Relaxed structures: SrMo6Se8

In SrMo6Se8, one Se atom in 16 (3-fold site) was replaced by P, Cl or Te. All runs used one cell of 30 atoms, in which the atoms and the lattice relaxed.

SrMo6Se8 (R-3), relaxed in HSE06:
{"group": "R-3", "cell": {"a": 9.6, "c": 12.097}, "sites": [["Mo", "18f", 0.0136, 0.1648, 0.4094], ["Se", "6c", 0, 0, 0.2457], ["Se", "18f", 0.0059, 0.3722, 0.2499], ["Sr", "3a", 0, 0, 0]]}

SrMo6Se8 (R-3), relaxed in HSE12s:
{"group": "R-3", "cell": {"a": 9.591, "c": 12.078}, "sites": [["Mo", "18f", 0.0133, 0.1642, 0.4097], ["Se", "6c", 0, 0, 0.2458], ["Se", "18f", 0.0064, 0.372, 0.25], ["Sr", "3a", 0, 0, 0]]}

P substituting for Se (3-fold site) in SrMo6Se8 (R-3), 1 in 16, relaxed in r2SCAN:
{"group": "R3", "cell": {"a": 9.627, "c": 24.284}, "sites": [["Mo", "9b", 0.0118, 0.164, 0.7953], ["Mo", "9b", 0.0134, 0.1649, 0.2954], ["Mo", "9b", 0.1645, 0.1509, 0.2031], ["Mo", "9b", 0.165, 0.1533, 0.7044], ["P", "3a", 0, 0, 0.1257], ["Se", "3a", 0, 0, 0.3773], ["Se", "3a", 0, 0, 0.6223], ["Se", "3a", 0, 0, 0.8778], ["Se", "9b", 0.0055, 0.37, 0.375], ["Se", "9b", 0.0056, 0.37, 0.8756], ["Se", "9b", 0.0321, 0.6934, 0.4572], ["Se", "9b", 0.0367, 0.6979, 0.9586], ["Sr", "3a", 0, 0, 0.0029], ["Sr", "3a", 0, 0, 0.5]]}

P substituting for Se (3-fold site) in SrMo6Se8 (R-3), 1 in 16, relaxed in PBEsol:
{"group": "R3", "cell": {"a": 9.422, "c": 24.072}, "sites": [["Mo", "9b", 0.0132, 0.8439, 0.2966], ["Mo", "9b", 0.0151, 0.8461, 0.7974], ["Mo", "9b", 0.1683, 0.0129, 0.2037], ["Mo", "9b", 0.1693, 0.0149, 0.7036], ["P", "3a", 0, 0, 0.8751], ["Se", "3a", 0, 0, 0.1216], ["Se", "3a", 0, 0, 0.3783], ["Se", "3a", 0, 0, 0.622], ["Se", "9b", 0.0007, 0.6336, 0.3758], ["Se", "9b", 0.0012, 0.6393, 0.8772], ["Se", "9b", 0.0335, 0.3341, 0.4569], ["Se", "9b", 0.0338, 0.3343, 0.9572], ["Sr", "3a", 0, 0, 0.5001], ["Sr", "3a", 0, 0, 0.9971]]}

P substituting for Se (3-fold site) in SrMo6Se8 (R-3), 1 in 16, relaxed in HSE06:
{"group": "R3", "cell": {"a": 9.57, "c": 24.198}, "sites": [["Mo", "9b", 0.0116, 0.1635, 0.795], ["Mo", "9b", 0.0139, 0.1648, 0.2954], ["Mo", "9b", 0.1646, 0.1505, 0.2034], ["Mo", "9b", 0.1646, 0.153, 0.7045], ["P", "3a", 0, 0, 0.1259], ["Se", "3a", 0, 0, 0.377], ["Se", "3a", 0, 0, 0.6225], ["Se", "3a", 0, 0, 0.8774], ["Se", "9b", 0.0056, 0.3702, 0.3751], ["Se", "9b", 0.0063, 0.3706, 0.8761], ["Se", "9b", 0.0317, 0.6927, 0.457], ["Se", "9b", 0.0374, 0.6982, 0.9584], ["Sr", "3a", 0, 0, 0.0027], ["Sr", "3a", 0, 0, 0.5]]}

P substituting for Se (3-fold site) in SrMo6Se8 (R-3), 1 in 16, relaxed in HSE12s:
{"group": "R3", "cell": {"a": 9.558, "c": 24.163}, "sites": [["Mo", "9b", 0.0113, 0.8474, 0.2954], ["Mo", "9b", 0.0136, 0.8498, 0.7965], ["Mo", "9b", 0.1628, 0.0112, 0.2051], ["Mo", "9b", 0.1642, 0.0135, 0.7046], ["P", "3a", 0, 0, 0.8742], ["Se", "3a", 0, 0, 0.1226], ["Se", "3a", 0, 0, 0.3774], ["Se", "3a", 0, 0, 0.623], ["Se", "9b", 0.0059, 0.6412, 0.8763], ["Se", "9b", 0.0064, 0.6359, 0.375], ["Se", "9b", 0.0365, 0.3393, 0.9583], ["Se", "9b", 0.0371, 0.3401, 0.4573], ["Sr", "3a", 0, 0, 0.4999], ["Sr", "3a", 0, 0, 0.9974]]}

Cl substituting for Se (3-fold site) in SrMo6Se8 (R-3), 1 in 16, relaxed in r2SCAN:
{"group": "R3", "cell": {"a": 9.658, "c": 24.149}, "sites": [["Cl", "3a", 0, 0, 0.8767], ["Mo", "9b", 0.013, 0.8485, 0.7951], ["Mo", "9b", 0.0144, 0.8493, 0.2957], ["Mo", "9b", 0.1647, 0.0124, 0.2042], ["Mo", "9b", 0.1651, 0.0128, 0.7048], ["Se", "3a", 0, 0, 0.1216], ["Se", "3a", 0, 0, 0.378], ["Se", "3a", 0, 0, 0.6224], ["Se", "9b", 0.0056, 0.6335, 0.3753], ["Se", "9b", 0.0063, 0.635, 0.874], ["Se", "9b", 0.0383, 0.3383, 0.9587], ["Se", "9b", 0.0393, 0.3395, 0.4598], ["Sr", "3a", 0, 0, 0.5004], ["Sr", "3a", 0, 0, 0.9981]]}

Cl substituting for Se (3-fold site) in SrMo6Se8 (R-3), 1 in 16, relaxed in PBEsol:
{"group": "R3", "cell": {"a": 9.468, "c": 23.893}, "sites": [["Cl", "3a", 0, 0, 0.876], ["Mo", "9b", 0.0144, 0.8458, 0.7962], ["Mo", "9b", 0.0159, 0.8462, 0.2967], ["Mo", "9b", 0.169, 0.0142, 0.2034], ["Mo", "9b", 0.1695, 0.0144, 0.7039], ["Se", "3a", 0, 0, 0.1208], ["Se", "3a", 0, 0, 0.3787], ["Se", "3a", 0, 0, 0.6219], ["Se", "9b", 0.0014, 0.6316, 0.3762], ["Se", "9b", 0.0017, 0.6319, 0.8749], ["Se", "9b", 0.0359, 0.3346, 0.9581], ["Se", "9b", 0.037, 0.3352, 0.4588], ["Sr", "3a", 0, 0, 0.5004], ["Sr", "3a", 0, 0, 0.9976]]}

Cl substituting for Se (3-fold site) in SrMo6Se8 (R-3), 1 in 16, relaxed in HSE06:
{"group": "R3", "cell": {"a": 9.608, "c": 24.057}, "sites": [["Cl", "3a", 0, 0, 0.124], ["Mo", "9b", 0.0126, 0.1646, 0.7956], ["Mo", "9b", 0.0132, 0.1646, 0.2949], ["Mo", "9b", 0.1639, 0.1511, 0.2049], ["Mo", "9b", 0.1652, 0.1499, 0.7045], ["Se", "3a", 0, 0, 0.3773], ["Se", "3a", 0, 0, 0.6224], ["Se", "3a", 0, 0, 0.878], ["Se", "9b", 0.0054, 0.3722, 0.375], ["Se", "9b", 0.0064, 0.3731, 0.8737], ["Se", "9b", 0.039, 0.7, 0.9578], ["Se", "9b", 0.0391, 0.6988, 0.4592], ["Sr", "3a", 0, 0, 0.0018], ["Sr", "3a", 0, 0, 0.4996]]}

Cl substituting for Se (3-fold site) in SrMo6Se8 (R-3), 1 in 16, relaxed in HSE12s:
{"group": "R3", "cell": {"a": 9.599, "c": 24.017}, "sites": [["Cl", "3a", 0, 0, 0.1239], ["Mo", "9b", 0.0123, 0.1639, 0.7956], ["Mo", "9b", 0.0128, 0.1638, 0.2947], ["Mo", "9b", 0.1634, 0.1508, 0.205], ["Mo", "9b", 0.1644, 0.1496, 0.7046], ["Se", "3a", 0, 0, 0.3773], ["Se", "3a", 0, 0, 0.6224], ["Se", "3a", 0, 0, 0.878], ["Se", "9b", 0.006, 0.372, 0.375], ["Se", "9b", 0.0067, 0.3729, 0.8736], ["Se", "9b", 0.0387, 0.6994, 0.9579], ["Se", "9b", 0.0389, 0.6981, 0.4592], ["Sr", "3a", 0, 0, 0.0019], ["Sr", "3a", 0, 0, 0.4996]]}

Te substituting for Se (3-fold site) in SrMo6Se8 (R-3), 1 in 16, relaxed in r2SCAN:
{"group": "R3", "cell": {"a": 9.659, "c": 24.583}, "sites": [["Mo", "9b", 0.0129, 0.8478, 0.2951], ["Mo", "9b", 0.0129, 0.8468, 0.7934], ["Mo", "9b", 0.1645, 0.0127, 0.7038], ["Mo", "9b", 0.1651, 0.0137, 0.2055], ["Se", "3a", 0, 0, 0.1252], ["Se", "3a", 0, 0, 0.3764], ["Se", "3a", 0, 0, 0.6224], ["Se", "9b", 0.0057, 0.634, 0.875], ["Se", "9b", 0.0063, 0.6353, 0.3736], ["Se", "9b", 0.0373, 0.3397, 0.4571], ["Se", "9b", 0.0388, 0.3395, 0.9589], ["Sr", "3a", 0, 0, 0.0076], ["Sr", "3a", 0, 0, 0.4993], ["Te", "3a", 0, 0, 0.8822]]}

Te substituting for Se (3-fold site) in SrMo6Se8 (R-3), 1 in 16, relaxed in PBEsol:
{"group": "R3", "cell": {"a": 9.455, "c": 24.342}, "sites": [["Mo", "9b", 0.0139, 0.1689, 0.2969], ["Mo", "9b", 0.015, 0.1696, 0.7955], ["Mo", "9b", 0.1694, 0.155, 0.7042], ["Mo", "9b", 0.1705, 0.1565, 0.2056], ["Se", "3a", 0, 0, 0.3781], ["Se", "3a", 0, 0, 0.6231], ["Se", "3a", 0, 0, 0.8755], ["Se", "9b", 0.0012, 0.3692, 0.3754], ["Se", "9b", 0.0021, 0.3675, 0.8768], ["Se", "9b", 0.0345, 0.6989, 0.9588], ["Se", "9b", 0.0351, 0.7007, 0.4577], ["Sr", "3a", 0, 0, 0.5007], ["Sr", "3a", 0, 0, 0.9927], ["Te", "3a", 0, 0, 0.1171]]}

Te substituting for Se (3-fold site) in SrMo6Se8 (R-3), 1 in 16, relaxed in HSE06:
{"group": "R3", "cell": {"a": 9.6, "c": 24.494}, "sites": [["Mo", "9b", 0.0129, 0.1642, 0.2961], ["Mo", "9b", 0.014, 0.1648, 0.7943], ["Mo", "9b", 0.165, 0.152, 0.7051], ["Mo", "9b", 0.1658, 0.1526, 0.2068], ["Se", "3a", 0, 0, 0.3773], ["Se", "3a", 0, 0, 0.624], ["Se", "3a", 0, 0, 0.8745], ["Se", "9b", 0.0058, 0.3729, 0.3747], ["Se", "9b", 0.0064, 0.3709, 0.8768], ["Se", "9b", 0.0379, 0.6991, 0.4578], ["Se", "9b", 0.0382, 0.6983, 0.9596], ["Sr", "3a", 0, 0, 0.5007], ["Sr", "3a", 0, 0, 0.9924], ["Te", "3a", 0, 0, 0.118]]}

Te substituting for Se (3-fold site) in SrMo6Se8 (R-3), 1 in 16, relaxed in HSE12s:
{"group": "R3", "cell": {"a": 9.59, "c": 24.458}, "sites": [["Mo", "9b", 0.0125, 0.1636, 0.296], ["Mo", "9b", 0.0136, 0.164, 0.7941], ["Mo", "9b", 0.1643, 0.1517, 0.7052], ["Mo", "9b", 0.165, 0.1522, 0.2069], ["Se", "3a", 0, 0, 0.3773], ["Se", "3a", 0, 0, 0.624], ["Se", "3a", 0, 0, 0.8745], ["Se", "9b", 0.0063, 0.3727, 0.3747], ["Se", "9b", 0.0069, 0.3707, 0.8767], ["Se", "9b", 0.0377, 0.6983, 0.4578], ["Se", "9b", 0.038, 0.6976, 0.9596], ["Sr", "3a", 0, 0, 0.5008], ["Sr", "3a", 0, 0, 0.9923], ["Te", "3a", 0, 0, 0.118]]}
